Relaxed structures: Pb2ZrTiO6

In Pb2ZrTiO6, one O atom in 18 (next to 1 Zr) was replaced by N or F. All runs used one cell of 30 atoms, in which the atoms and the lattice relaxed.

Pb2ZrTiO6 (I4mm), relaxed in r2SCAN (VASP):
{"group": "I4mm", "cell": {"a": 5.693, "c": 8.369}, "sites": [["O", "2a", 0, 0, 0.5004], ["O", "2a", 0, 0, 0.9833], ["O", "8c", 0.2428, 0.2428, 0.7533], ["Pb", "4b", 0, 0.5, 0.4395], ["Ti", "2a", 0, 0, 0.7182], ["Zr", "2a", 0, 0, 0.2157]]}

N substituting for O (next to 1 Zr) in Pb2ZrTiO6 (I4mm), 1 in 18, spin-polarized, relaxed in r2SCAN (VASP):
30
Lattice="4.0182 4.0182 0 4.0182 -4.0182 0 4.0182 0 -12.6409" pbc="T T T"
N 6.027 -2.009 -12.447
Pb 4.018 0 -12.127
Pb 8.036 0 -12.127
O 7.985 -2.009 -10.532
O 6.027 -0.051 -10.532
O 10.045 0.051 -10.532
O 8.087 2.009 -10.532
Ti 6.027 -2.009 -10.25
Zr 6.027 2.009 -10.219
O 6.027 -2.009 -8.397
O 6.027 2.009 -8.274
Pb 4.018 0 -7.918
Pb 8.036 0 -7.918
O 6.027 0.061 -6.342
O 4.079 2.009 -6.342
O 7.976 2.009 -6.342
O 6.027 3.958 -6.342
Ti 6.027 2.009 -6.058
Zr 6.027 -2.009 -6.042
O 6.027 2.009 -4.226
O 6.027 -2.009 -4.087
Pb 4.018 0 -3.733
Pb 8.036 0 -3.733
O 4.078 -2.009 -2.158
O 6.027 -0.059 -2.158
O 2.009 0.059 -2.158
O 3.959 2.009 -2.158
Ti 6.027 -2.009 -1.858
Zr 6.027 2.009 -1.877
O 6.027 -2.009 -0.025

N substituting for O (next to 1 Zr) in Pb2ZrTiO6 (I4mm), 1 in 18, spin-polarized, relaxed in PBEsol (Quantum ESPRESSO):
30
Lattice="3.9923 3.9923 0 3.9923 -3.9923 0 3.9923 0 -12.5352" pbc="T T T"
N 5.988 -1.996 -12.332
Pb 3.992 0 -12.052
Pb 7.985 0 -12.052
O 7.931 -1.996 -10.434
O 5.988 -0.053 -10.434
O 9.981 0.053 -10.434
O 8.038 1.996 -10.434
Ti 5.988 -1.996 -10.167
Zr 5.988 1.996 -10.143
O 5.988 -1.996 -8.311
O 5.988 1.996 -8.196
Pb 3.992 0 -7.878
Pb 7.985 0 -7.878
O 5.988 0.062 -6.283
O 4.054 1.996 -6.283
O 7.923 1.996 -6.283
O 5.988 3.93 -6.283
Zr 5.988 -1.996 -6
Ti 5.988 1.996 -6.007
O 5.988 1.996 -4.179
O 5.988 -1.996 -4.042
Pb 3.992 0 -3.725
Pb 7.985 0 -3.725
O 4.054 -1.996 -2.133
O 5.988 -0.062 -2.133
O 1.996 0.062 -2.133
O 3.93 1.996 -2.133
Zr 5.988 1.996 -1.854
Ti 5.988 -1.996 -1.848
O 5.988 -1.996 -0.008
